Relaxed structures: Ti4NiZn

In Ti4NiZn, every Ni atom was replaced by Cu, Pt or Au. Each began in the structure of Ti4NiZn, and the atoms and the lattice relaxed within its symmetry.

Ti4NiZn (P4/mmm), relaxed in vdW-DF3-opt2 (Quantum ESPRESSO):
{"group": "P4/mmm", "cell": {"a": 2.969, "c": 10.248}, "sites": [["Ni", "1a", 0, 0, 0], ["Ti", "2g", 0, 0, 0.3281], ["Ti", "2h", 0.5, 0.5, 0.1497], ["Zn", "1d", 0.5, 0.5, 0.5]]}

Ti4NiZn (P4/mmm), relaxed in LAK (VASP):
{"group": "P4/mmm", "cell": {"a": 3.009, "c": 10.531}, "sites": [["Ni", "1a", 0, 0, 0], ["Ti", "2g", 0, 0, 0.3278], ["Ti", "2h", 0.5, 0.5, 0.15], ["Zn", "1d", 0.5, 0.5, 0.5]]}

Ti4CuZn (P4/mmm), relaxed in vdW-DF3-opt2 (Quantum ESPRESSO):
{"group": "P4/mmm", "cell": {"a": 2.919, "c": 10.848}, "sites": [["Cu", "1a", 0, 0, 0], ["Ti", "2g", 0, 0, 0.3324], ["Ti", "2h", 0.5, 0.5, 0.1577], ["Zn", "1d", 0.5, 0.5, 0.5]]}

Ti4CuZn (P4/mmm), relaxed in LAK (VASP):
{"group": "P4/mmm", "cell": {"a": 2.997, "c": 10.889}, "sites": [["Cu", "1a", 0, 0, 0], ["Ti", "2g", 0, 0, 0.3339], ["Ti", "2h", 0.5, 0.5, 0.1595], ["Zn", "1d", 0.5, 0.5, 0.5]]}

Ti4PtZn (P4/mmm), relaxed in vdW-DF3-opt2 (Quantum ESPRESSO):
{"group": "P4/mmm", "cell": {"a": 3.101, "c": 9.842}, "sites": [["Pt", "1a", 0, 0, 0], ["Ti", "2g", 0, 0, 0.3356], ["Ti", "2h", 0.5, 0.5, 0.1636], ["Zn", "1d", 0.5, 0.5, 0.5]]}

Ti4PtZn (P4/mmm), relaxed in LAK (VASP):
{"group": "P4/mmm", "cell": {"a": 3.13, "c": 10.155}, "sites": [["Pt", "1a", 0, 0, 0], ["Ti", "2g", 0, 0, 0.3338], ["Ti", "2h", 0.5, 0.5, 0.1613], ["Zn", "1d", 0.5, 0.5, 0.5]]}

Ti4AuZn (P4/mmm), relaxed in vdW-DF3-opt2 (Quantum ESPRESSO):
{"group": "P4/mmm", "cell": {"a": 3.016, "c": 10.753}, "sites": [["Au", "1a", 0, 0, 0], ["Ti", "2g", 0, 0, 0.3418], ["Ti", "2h", 0.5, 0.5, 0.1745], ["Zn", "1d", 0.5, 0.5, 0.5]]}

Ti4AuZn (P4/mmm), relaxed in LAK (VASP):
{"group": "P4/mmm", "cell": {"a": 3.079, "c": 10.879}, "sites": [["Au", "1a", 0, 0, 0], ["Ti", "2g", 0, 0, 0.3417], ["Ti", "2h", 0.5, 0.5, 0.1741], ["Zn", "1d", 0.5, 0.5, 0.5]]}

Ti4AuZn (P4/mmm), held on the lattice of Ti4NiZn, relaxed in r2SCAN (our DFT code):
{"group": "P4/mmm", "cell": {"a": 2.981, "c": 10.302}, "sites": [["Au", "1a", 0, 0, 0], ["Ti", "2g", 0, 0, 0.3433], ["Ti", "2h", 0.5, 0.5, 0.1749], ["Zn", "1d", 0.5, 0.5, 0.5]]}

Ti4AuZn (P4/mmm), held on the lattice of Ti4NiZn, relaxed in PBEsol (our DFT code):
{"group": "P4/mmm", "cell": {"a": 2.957, "c": 10.222}, "sites": [["Au", "1a", 0, 0, 0], ["Ti", "2g", 0, 0, 0.3432], ["Ti", "2h", 0.5, 0.5, 0.1755], ["Zn", "1d", 0.5, 0.5, 0.5]]}

Ti4AuZn (P4/mmm), held on the lattice of Ti4NiZn, relaxed in vdW-DF3-opt2 (Quantum ESPRESSO):
{"group": "P4/mmm", "cell": {"a": 2.969, "c": 10.248}, "sites": [["Au", "1a", 0, 0, 0], ["Ti", "2g", 0, 0, 0.3435], ["Ti", "2h", 0.5, 0.5, 0.1762], ["Zn", "1d", 0.5, 0.5, 0.5]]}

Ti4AuZn (P4/mmm), held on the lattice of Ti4NiZn, relaxed in LAK (VASP):
{"group": "P4/mmm", "cell": {"a": 3.011, "c": 10.524}, "sites": [["Au", "1a", 0, 0, 0], ["Ti", "2g", 0, 0, 0.3429], ["Ti", "2h", 0.5, 0.5, 0.1745], ["Zn", "1d", 0.5, 0.5, 0.5]]}
